Monoclinic CuFeSe2O8 from first principles

The starting structure is that of AgCrS2O8 (C2/m), with Cr replaced by Fe, Ag replaced by Cu, and S replaced by Se.

Method
VASP relaxed the atoms and the lattice in PBE+U, with PBE PAW potentials (O, Fe_pv, Cu, Se), a 520 eV cutoff, Gaussian smearing of 0.05 eV, U = 5.3 eV on Fe d and 5×4×3 k-points along the computed cell's own vectors. r2SCAN was run once at that geometry, with no U, from the same starting spins. The spins are collinear and spin–orbit coupling is left out, so no moment has an orbital part. An atom's moment is the part within a sphere round it, so the atoms' moments needn't add up to the cell's. In a test, such moments on V to Ni lay typically 0.2 to 0.4 μB from measured ordered moments. In a test, a search of spin orders like the one below ended with antiparallel spins for three in four known antiferromagnets, and with parallel ones for seven in eight ferromagnets.

Computing times, on virtual CPUs of a shared server
Method | k-points | Work | Runs | Total CPU time
PBE+U (VASP) | 5×4×3 | 1 cell of 24 atoms, relaxed | 9 | 47 h
r2SCAN (VASP) | 5×4×3 | 1 cell of 24 atoms, fixed geometry | 1 | 13 h
A total includes any relaxation, mostly from another method's geometry, and further runs for band edges, spin states, other properties or references, whose cells and meshes can differ.

A machine-learned potential finds that the relaxed structure, once disturbed, distorts and gains about 7 meV per atom or more. The PBE+U formation energy is against the pure elements, each relaxed by the same method but with no U on Fe. It includes the fitted corrections of Wang et al. (2021) that the Materials Project uses: −0.687 eV for each O and −2.256 eV for each Fe. In a test on known compounds, such values lay typically 0.05 eV per atom from measured enthalpies, and over 0.18 in one case of ten. It doesn't show whether the crystal is stable against other compounds.

Structure
The crystal is monoclinic (C2/m). Its 24-atom cell in extended XYZ format, in Å:
24
Lattice="-4.132 2.8011 -0.1687 -0.0277 0 -6.7973 -4.132 -8.4034 -0.1686" pbc="T T T"
O -6.364 -5.602 -3.951
O -6.06 -2.801 -3.352
O -4.436 -4.225 -5.306
O -3.856 -6.98 -1.829
O -3.856 -4.225 -1.829
O -4.436 -6.98 -5.306
O -6.274 -5.602 -6.769
O -6.149 -2.801 -0.534
O -2.232 -2.801 -3.782
O -1.928 0 -3.184
O -4.436 1.378 -5.306
O -3.856 -1.378 -1.829
O -3.856 1.378 -1.829
O -4.436 -1.378 -5.306
O -2.142 -2.801 -6.601
O -2.017 0 -0.365
Fe 0 0 0
Fe -4.132 -2.801 -0.169
Cu -0.014 0 -3.399
Cu -4.146 -2.801 -3.567
Se -5.425 -5.602 -5.342
Se -2.867 -5.602 -1.792
Se -5.425 0 -5.342
Se -2.867 0 -1.792

Spin moments in μB, in the same order of atoms:
PBE+U: 0.06 −0.06 −0.02 0.02 −0.04 0.04 0.01 −0.01 −0.06 0.06 0.02 −0.02 0.04 −0.04 −0.01 0.01 3.78 −3.78 0.60 −0.60 0.01 −0.01 −0.01 0.01
r2SCAN: 0.03 −0.03 −0.04 0.04 −0.05 0.05 0.04 −0.04 −0.03 0.03 0.04 −0.04 0.05 −0.05 −0.04 0.04 3.85 −3.85 0.53 −0.53 0.01 −0.01 −0.01 0.01

Results
Property | Method and value
Net spin moment of the 24-atom cell | PBE+U gives 0.00 μB, r2SCAN gives 0.00 μB
Formation energy | PBE+U gives −1.164 eV/atom
Volume | PBE+U gives 13.11 Å³ per atom

In PBE+U the state given has antiparallel spins that cancel, and a gap at the computed k-points. Its spins started with sizes of 5 μB on Fe and 1 μB on Cu. The cell was doubled to hold this order. The crystal was first relaxed from a start with parallel spins, and two other patterns of signs were then tried at that geometry. The lower lay 14 meV per atom of Cu or Fe below the first state, so it was relaxed in its turn and is the one given. The first had parallel spins, with a net moment of 10.00 μB for this cell. An order that wasn't tried may lie lower. The relaxation kept the symmetry of the atoms and their starting spins. Any distortions of under 0.02 Å were then averaged out.